Relaxed structures: SbVSe4

Sheets with different numbers of (100) layers were taken from layered SbVSe4, stacked as in the bulk. Indices refer to the conventional cell of the ordered crystal (P2/m). Each sheet stands free in vacuum, and its atoms and in-plane lattice relaxed.

A sheet of SbVSe4 (P2/m), 1 layer, spin-polarized, relaxed in PBE+D3(BJ) (VASP):
6
Lattice="3.5402 0 0 0 6.656 0 0 0 16.0736" pbc="T T F"
Se 1.77 1.391 6.47
Se 0 4.359 6.552
Sb 0 0 8.037
V 1.77 3.328 8.037
Se 0 2.297 9.521
Se 1.77 5.265 9.604
